Relaxed structures: LaAuSb

In LaAuSb, one Sb atom in 12 was replaced by As, Pb or Bi. All runs used one cell of 36 atoms, in which the atoms and the lattice relaxed.

LaAuSb (P63/mmc), relaxed in r2SCAN+rVV10:
{"group": "P6_3/mmc", "cell": {"a": 4.667, "c": 16.963}, "sites": [["Au", "4f", "1/3", "2/3", 0.6613], ["La", "2a", 0, 0, 0], ["La", "2b", 0, 0, 0.25], ["Sb", "4f", "1/3", "2/3", 0.1114]]}

LaAuSb (P63/mmc), relaxed in HSE06:
{"group": "P6_3/mmc", "cell": {"a": 4.674, "c": 17.02}, "sites": [["Au", "4f", "1/3", "2/3", 0.6609], ["La", "2a", 0, 0, 0], ["La", "2b", 0, 0, 0.25], ["Sb", "4f", "1/3", "2/3", 0.1117]]}

LaAuSb (P63/mmc), relaxed in LC-ωPBE:
{"group": "P6_3/mmc", "cell": {"a": 4.606, "c": 16.993}, "sites": [["Au", "4f", "1/3", "2/3", 0.1609], ["La", "2a", 0, 0, 0], ["La", "2b", 0, 0, 0.25], ["Sb", "4f", "1/3", "2/3", 0.611]]}

As substituting for Sb in LaAuSb (P63/mmc), 1 in 12, relaxed in r2SCAN:
{"group": "P31m", "cell": {"a": 8.092, "c": 17.077}, "sites": [["As", "1a", 0, 0, 0.6091], ["Au", "1a", 0, 0, 0.1633], ["Au", "1a", 0, 0, 0.3413], ["Au", "2b", "1/3", "2/3", 0.1621], ["Au", "2b", "1/3", "2/3", 0.3387], ["Au", "3c", 0, 0.3235, 0.6593], ["Au", "3c", 0, 0.3308, 0.8361], ["La", "3c", 0, 0.6635, 0.7483], ["La", "3c", 0, 0.6665, 0.9994], ["La", "3c", 0, 0.6671, 0.2512], ["La", "3c", 0, 0.6786, 0.5035], ["Sb", "1a", 0, 0, 0.8887], ["Sb", "2b", "1/3", "2/3", 0.6113], ["Sb", "2b", "1/3", "2/3", 0.8871], ["Sb", "3c", 0, 0.3332, 0.1112], ["Sb", "3c", 0, 0.3364, 0.3907]]}

As substituting for Sb in LaAuSb (P63/mmc), 1 in 12, relaxed in PBEsol:
{"group": "P31m", "cell": {"a": 8.019, "c": 16.612}, "sites": [["As", "1a", 0, 0, 0.6106], ["Au", "1a", 0, 0, 0.1605], ["Au", "1a", 0, 0, 0.3435], ["Au", "2b", "1/3", "2/3", 0.1596], ["Au", "2b", "1/3", "2/3", 0.3411], ["Au", "3c", 0, 0.323, 0.6566], ["Au", "3c", 0, 0.331, 0.8386], ["La", "3c", 0, 0.6636, 0.7483], ["La", "3c", 0, 0.6663, 0.9994], ["La", "3c", 0, 0.6672, 0.2512], ["La", "3c", 0, 0.6784, 0.5035], ["Sb", "1a", 0, 0, 0.8883], ["Sb", "2b", "1/3", "2/3", 0.6119], ["Sb", "2b", "1/3", "2/3", 0.8866], ["Sb", "3c", 0, 0.3332, 0.1117], ["Sb", "3c", 0, 0.3367, 0.3903]]}

As substituting for Sb in LaAuSb (P63/mmc), 1 in 12, relaxed in r2SCAN+rVV10:
{"group": "P31m", "cell": {"a": 8.057, "c": 16.924}, "sites": [["As", "1a", 0, 0, 0.6098], ["Au", "1a", 0, 0, 0.1623], ["Au", "1a", 0, 0, 0.3421], ["Au", "2b", "1/3", "2/3", 0.1614], ["Au", "2b", "1/3", "2/3", 0.3395], ["Au", "3c", 0, 0.3239, 0.6584], ["Au", "3c", 0, 0.3313, 0.837], ["La", "3c", 0, 0.664, 0.7483], ["La", "3c", 0, 0.6665, 0.9994], ["La", "3c", 0, 0.6673, 0.2512], ["La", "3c", 0, 0.6784, 0.5035], ["Sb", "1a", 0, 0, 0.8883], ["Sb", "2b", "1/3", "2/3", 0.6114], ["Sb", "2b", "1/3", "2/3", 0.887], ["Sb", "3c", 0, 0.3333, 0.1113], ["Sb", "3c", 0, 0.3365, 0.3906]]}

As substituting for Sb in LaAuSb (P63/mmc), 1 in 12, relaxed in HSE06:
{"group": "P31m", "cell": {"a": 8.069, "c": 16.985}, "sites": [["As", "1a", 0, 0, 0.6096], ["Au", "1a", 0, 0, 0.1617], ["Au", "1a", 0, 0, 0.3422], ["Au", "2b", "1/3", "2/3", 0.161], ["Au", "2b", "1/3", "2/3", 0.3399], ["Au", "3c", 0, 0.3232, 0.6582], ["Au", "3c", 0, 0.3309, 0.8375], ["La", "3c", 0, 0.6633, 0.7485], ["La", "3c", 0, 0.6667, 0.9995], ["La", "3c", 0, 0.6671, 0.2511], ["La", "3c", 0, 0.6782, 0.5033], ["Sb", "1a", 0, 0, 0.8882], ["Sb", "2b", "1/3", "2/3", 0.6117], ["Sb", "2b", "1/3", "2/3", 0.8867], ["Sb", "3c", 0, 0.3333, 0.1117], ["Sb", "3c", 0, 0.3361, 0.3901]]}

As substituting for Sb in LaAuSb (P63/mmc), 1 in 12, relaxed in LC-ωPBE:
{"group": "P31m", "cell": {"a": 7.954, "c": 16.957}, "sites": [["As", "1a", 0, 0, 0.6087], ["Au", "1a", 0, 0, 0.1614], ["Au", "1a", 0, 0, 0.342], ["Au", "2b", "1/3", "2/3", 0.1606], ["Au", "2b", "1/3", "2/3", 0.3399], ["Au", "3c", 0, 0.3247, 0.6593], ["Au", "3c", 0, 0.3319, 0.8377], ["La", "3c", 0, 0.6646, 0.7487], ["La", "3c", 0, 0.6668, 0.0002], ["La", "3c", 0, 0.667, 0.251], ["La", "3c", 0, 0.6778, 0.5023], ["Sb", "1a", 0, 0, 0.8888], ["Sb", "2b", "1/3", "2/3", 0.6097], ["Sb", "2b", "1/3", "2/3", 0.8881], ["Sb", "3c", 0, 0.3333, 0.1115], ["Sb", "3c", 0, 0.3357, 0.3902]]}

Pb substituting for Sb in LaAuSb (P63/mmc), 1 in 12, relaxed in r2SCAN:
{"group": "P31m", "cell": {"a": 8.112, "c": 17.186}, "sites": [["Au", "1a", 0, 0, 0.1624], ["Au", "1a", 0, 0, 0.3371], ["Au", "2b", "1/3", "2/3", 0.1633], ["Au", "2b", "1/3", "2/3", 0.3387], ["Au", "3c", 0, 0.3325, 0.6591], ["Au", "3c", 0, 0.3338, 0.8373], ["La", "3c", 0, 0.6632, 0.5009], ["La", "3c", 0, 0.6665, 0.0002], ["La", "3c", 0, 0.6665, 0.2501], ["La", "3c", 0, 0.6676, 0.7502], ["Pb", "1a", 0, 0, 0.6058], ["Sb", "1a", 0, 0, 0.8895], ["Sb", "2b", "1/3", "2/3", 0.6137], ["Sb", "2b", "1/3", "2/3", 0.8895], ["Sb", "3c", 0, 0.3325, 0.3891], ["Sb", "3c", 0, 0.3333, 0.1113]]}

Pb substituting for Sb in LaAuSb (P63/mmc), 1 in 12, relaxed in PBEsol:
{"group": "P31m", "cell": {"a": 8.047, "c": 16.673}, "sites": [["Au", "1a", 0, 0, 0.1594], ["Au", "1a", 0, 0, 0.3401], ["Au", "2b", "1/3", "2/3", 0.1599], ["Au", "2b", "1/3", "2/3", 0.3412], ["Au", "3c", 0, 0.3335, 0.8406], ["Au", "3c", 0, 0.3335, 0.6579], ["La", "3c", 0, 0.662, 0.5005], ["La", "3c", 0, 0.6664, 0.0003], ["La", "3c", 0, 0.6666, 0.25], ["La", "3c", 0, 0.6674, 0.7501], ["Pb", "1a", 0, 0, 0.605], ["Sb", "1a", 0, 0, 0.8891], ["Sb", "2b", "1/3", "2/3", 0.6139], ["Sb", "2b", "1/3", "2/3", 0.8888], ["Sb", "3c", 0, 0.3322, 0.3881], ["Sb", "3c", 0, 0.3333, 0.112]]}

Pb substituting for Sb in LaAuSb (P63/mmc), 1 in 12, relaxed in r2SCAN+rVV10:
{"group": "P31m", "cell": {"a": 8.078, "c": 17.016}, "sites": [["Au", "1a", 0, 0, 0.1613], ["Au", "1a", 0, 0, 0.3382], ["Au", "2b", "1/3", "2/3", 0.1621], ["Au", "2b", "1/3", "2/3", 0.3396], ["Au", "3c", 0, 0.3328, 0.6585], ["Au", "3c", 0, 0.3338, 0.8384], ["La", "3c", 0, 0.6633, 0.5008], ["La", "3c", 0, 0.6665, 0.0002], ["La", "3c", 0, 0.6666, 0.2501], ["La", "3c", 0, 0.6676, 0.7501], ["Pb", "1a", 0, 0, 0.6058], ["Sb", "1a", 0, 0, 0.8893], ["Sb", "2b", "1/3", "2/3", 0.6138], ["Sb", "2b", "1/3", "2/3", 0.8892], ["Sb", "3c", 0, 0.3325, 0.3888], ["Sb", "3c", 0, 0.3334, 0.1115]]}

Bi substituting for Sb in LaAuSb (P63/mmc), 1 in 12, relaxed in r2SCAN:
{"group": "P31m", "cell": {"a": 8.133, "c": 17.136}, "sites": [["Au", "1a", 0, 0, 0.1616], ["Au", "1a", 0, 0, 0.3366], ["Au", "2b", "1/3", "2/3", 0.1622], ["Au", "2b", "1/3", "2/3", 0.3375], ["Au", "3c", 0, 0.3353, 0.8389], ["Au", "3c", 0, 0.3415, 0.6645], ["Bi", "1a", 0, 0, 0.6091], ["La", "3c", 0, 0.6616, 0.4987], ["La", "3c", 0, 0.6665, 0.2495], ["La", "3c", 0, 0.6666, 0.0002], ["La", "3c", 0, 0.6696, 0.7505], ["Sb", "1a", 0, 0, 0.8887], ["Sb", "2b", "1/3", "2/3", 0.6108], ["Sb", "2b", "1/3", "2/3", 0.8896], ["Sb", "3c", 0, 0.332, 0.3879], ["Sb", "3c", 0, 0.3334, 0.1112]]}

Bi substituting for Sb in LaAuSb (P63/mmc), 1 in 12, relaxed in PBEsol:
{"group": "P31m", "cell": {"a": 8.063, "c": 16.646}, "sites": [["Au", "1a", 0, 0, 0.1591], ["Au", "1a", 0, 0, 0.3391], ["Au", "2b", "1/3", "2/3", 0.1595], ["Au", "2b", "1/3", "2/3", 0.3401], ["Au", "3c", 0, 0.3347, 0.8415], ["Au", "3c", 0, 0.3405, 0.6618], ["Bi", "1a", 0, 0, 0.6091], ["La", "3c", 0, 0.6611, 0.4987], ["La", "3c", 0, 0.6664, 0.2495], ["La", "3c", 0, 0.6667, 0.0002], ["La", "3c", 0, 0.6689, 0.7506], ["Sb", "1a", 0, 0, 0.8882], ["Sb", "2b", "1/3", "2/3", 0.6117], ["Sb", "2b", "1/3", "2/3", 0.8888], ["Sb", "3c", 0, 0.3318, 0.3873], ["Sb", "3c", 0, 0.3334, 0.1118]]}

Bi substituting for Sb in LaAuSb (P63/mmc), 1 in 12, relaxed in r2SCAN+rVV10:
{"group": "P31m", "cell": {"a": 8.099, "c": 16.975}, "sites": [["Au", "1a", 0, 0, 0.1609], ["Au", "1a", 0, 0, 0.3375], ["Au", "2b", "1/3", "2/3", 0.1613], ["Au", "2b", "1/3", "2/3", 0.3383], ["Au", "3c", 0, 0.3351, 0.8397], ["Au", "3c", 0, 0.3412, 0.6636], ["Bi", "1a", 0, 0, 0.6092], ["La", "3c", 0, 0.6618, 0.4987], ["La", "3c", 0, 0.6665, 0.2496], ["La", "3c", 0, 0.6666, 0.0002], ["La", "3c", 0, 0.6694, 0.7505], ["Sb", "1a", 0, 0, 0.8886], ["Sb", "2b", "1/3", "2/3", 0.6109], ["Sb", "2b", "1/3", "2/3", 0.8894], ["Sb", "3c", 0, 0.332, 0.3878], ["Sb", "3c", 0, 0.3334, 0.1114]]}

Bi substituting for Sb in LaAuSb (P63/mmc), 1 in 12, relaxed in HSE06:
{"group": "P31m", "cell": {"a": 8.112, "c": 17.036}, "sites": [["Au", "1a", 0, 0, 0.1606], ["Au", "1a", 0, 0, 0.3378], ["Au", "2b", "1/3", "2/3", 0.1609], ["Au", "2b", "1/3", "2/3", 0.3386], ["Au", "3c", 0, 0.335, 0.8399], ["Au", "3c", 0, 0.341, 0.6631], ["Bi", "1a", 0, 0, 0.6095], ["La", "3c", 0, 0.6615, 0.4988], ["La", "3c", 0, 0.6665, 0.0002], ["La", "3c", 0, 0.6665, 0.2496], ["La", "3c", 0, 0.6693, 0.7505], ["Sb", "1a", 0, 0, 0.8883], ["Sb", "2b", "1/3", "2/3", 0.6114], ["Sb", "2b", "1/3", "2/3", 0.8891], ["Sb", "3c", 0, 0.3321, 0.3875], ["Sb", "3c", 0, 0.3333, 0.1117]]}

Bi substituting for Sb in LaAuSb (P63/mmc), 1 in 12, relaxed in LC-ωPBE:
{"group": "P31m", "cell": {"a": 7.991, "c": 17.016}, "sites": [["Au", "1a", 0, 0, 0.1608], ["Au", "1a", 0, 0, 0.3381], ["Au", "2b", "1/3", "2/3", 0.161], ["Au", "2b", "1/3", "2/3", 0.3386], ["Au", "3c", 0, 0.3347, 0.8396], ["Au", "3c", 0, 0.3401, 0.6626], ["Bi", "1a", 0, 0, 0.6084], ["La", "3c", 0, 0.6617, 0.4993], ["La", "3c", 0, 0.6664, 0], ["La", "3c", 0, 0.6666, 0.2497], ["La", "3c", 0, 0.6689, 0.7504], ["Sb", "1a", 0, 0, 0.889], ["Sb", "2b", "1/3", "2/3", 0.611], ["Sb", "2b", "1/3", "2/3", 0.8895], ["Sb", "3c", 0, 0.3323, 0.3886], ["Sb", "3c", 0, 0.3333, 0.1108]]}
